Relaxed structures: MgSiN2

In MgSiN2, every N atom was replaced by P or As. Each began in the structure of MgSiN2, and the atoms and the lattice relaxed within its symmetry.

MgSiN2 (I-42d), relaxed in revPBE+D3 (SIESTA):
{"group": "I-42d", "cell": {"a": 4.68, "c": 7.832}, "sites": [["Mg", "4a", 0, 0, 0], ["N", "8d", 0.188, 0.75, 0.625], ["Si", "4b", 0, 0, 0.5]]}

MgSiAs2 (I-42d), relaxed in revPBE+D3 (SIESTA):
{"group": "I-42d", "cell": {"a": 5.956, "c": 10.611}, "sites": [["As", "8d", 0.2161, 0.75, 0.625], ["Mg", "4a", 0, 0, 0], ["Si", "4b", 0, 0, 0.5]]}
